Monoclinic Zr2CoNiGe2 from first principles

This crystal was modelled from ZrCoGe (Pnma) by making a 2 + 2 superlattice of Co and Ni (010) planes.

How was it computed?
The DFT code relaxed the cell in r2SCAN, with the DFT code's soft PAW datasets, plane waves to 500 eV, Gaussian smearing of 0.1 eV. A copy was also relaxed with the hybrid HSE06 and PBEsol.

Computing times, on virtual CPUs of a shared AMD EPYC server
Method | k-points | One run
r2SCAN | 5×5×5 | 3.2 min on 2 CPUs
PBEsol | 5×5×5 | 1.8 min on 2 CPUs
r2SCAN+rVV10 | 5×5×5 | 67 s on 4 CPUs
HSE06 | 5×5×5 | 3.1 min on 16 CPUs
One run is the wall time to compute the 24-atom cell from scratch, at fixed geometry with those k-points, plus any analysis of its bands, orbitals and charges, which differs between methods.

The properties listed below are for a state with no moment on Co or Ni. HSE06 tends to make a metal's bands too wide and its moments too large, so a GGA is often nearer to measurement. The density of states is a broadened average over interpolated bands, and can be 20% or more from the value at the Fermi level itself.

Where are the atoms?
data_Zr2CoNiGe2
_symmetry_space_group_name_H-M 'P21/c'
_symmetry_Int_Tables_number 14
_cell_length_a 7.783
_cell_length_b 7.267
_cell_length_c 6.551
_cell_angle_alpha 90
_cell_angle_beta 90.09
_cell_angle_gamma 90
loop_
_atom_site_label
_atom_site_fract_x
_atom_site_fract_y
_atom_site_fract_z
Ni1 0.3724 0.4346 0.1433
Co1 0.1231 0.9343 0.363
Ge1 0.3741 0.1059 0.2711
Ge2 0.1236 0.6104 0.2282
Zr1 0.3737 0.8043 0.0109
Zr2 0.1236 0.3048 0.4863

What is known of its stability?
At 0 K, PBEsol finds no imaginary vibration at the zone centre.

What does the calculation predict?
Property | r2SCAN | HSE06 | PBEsol
Formation energy (eV/atom) | −0.745 | −0.720 | −0.823
Volume per atom (Å³) | 15.44 | 15.34 | 15.12
Bulk modulus (GPa) | n/a | n/a | 171
Density of states within 0.4 eV of E_F (states/eV per atom) | 0.60 | 0.39 | 0.66

It has no band gap in r2SCAN, and the states at the Fermi level are mainly Zr d and Co d. It has none in HSE06 either.